Computed properties of BaSrPb4 (P2/m)

This crystal was derived from BaSi2 (P-3m1) by replacing Si by Pb, then making a 1 + 1 superlattice of Ba and Sr (10-10) planes.

Method
r2SCAN: meta-GGA DFT (VASP), gave the structure
HSE06: hybrid DFT (VASP), relaxed for itself
PBEsol: plane-wave DFT (GPAW), relaxed for itself
PET-OMAD-S: machine-learned potential, relaxed for itself

Computing times, on virtual CPUs of a shared Intel Xeon server
Method | k-points | One run
r2SCAN (VASP) | 5×5×3 | not given
r2SCAN (GPAW) | 5×5×3 | 3.4 min on 6 CPUs
PBEsol (GPAW) | 5×5×3 | 2.2 min on 2 CPUs
MS2 (GPAW) | 5×5×3 | 6 min on 2 CPUs
HSE06 (VASP) | 3×3×2 | not given
HSE12s (VASP) | 3×3×2 | not given
PET-OMAD-S | n/a | under 1 s on 1 CPU
One run is the wall time to compute the 6-atom cell from scratch, at fixed geometry with those k-points, plus any analysis of its bands, orbitals and charges, which differs between methods. Semilocal runs correct the energies, forces and stresses of HSE06 (VASP) and HSE12s (VASP) for a coarse k-mesh, and a single run's time leaves them out.

Properties
Formation energy (eV/atom): r2SCAN gives −0.592, HSE06 gives −0.500, PBEsol gives −0.456, PET-OMAD-S gives −0.431
Volume per atom (Å³): r2SCAN gives 36.54, HSE06 gives 36.49, PBEsol gives 35.14, PET-OMAD-S gives 35.15
Bulk modulus (GPa): r2SCAN gives 33, PBEsol gives 34, PET-OMAD-S gives 30
Shear modulus (GPa): r2SCAN gives 17, PBEsol gives 16, PET-OMAD-S gives 12
Debye temperature from elasticity (K): r2SCAN gives 146, PBEsol gives 142, PET-OMAD-S gives 123

It has no band gap in r2SCAN. It has none in HSE06 or HSE12s either. VdW-DF2 in the program VASP disagrees on the volume per atom, giving 40.79 Å³.

Stability
At 0 K, PBEsol finds no imaginary vibration at the zone centre.

Structure
The crystal is monoclinic (P2/m). Its primitive cell in POSCAR format:
BaSrPb4
1.0
4.8947 0 0
0 5.3759 0.0399
0 0.0714 8.3332
Pb Sr Ba
4 1 1
Direct
0.5 0.6349 0.1602
0 0.6093 0.6727
0 0.3907 0.3273
0.5 0.3651 0.8398
0 0 0
0.5 0 0.5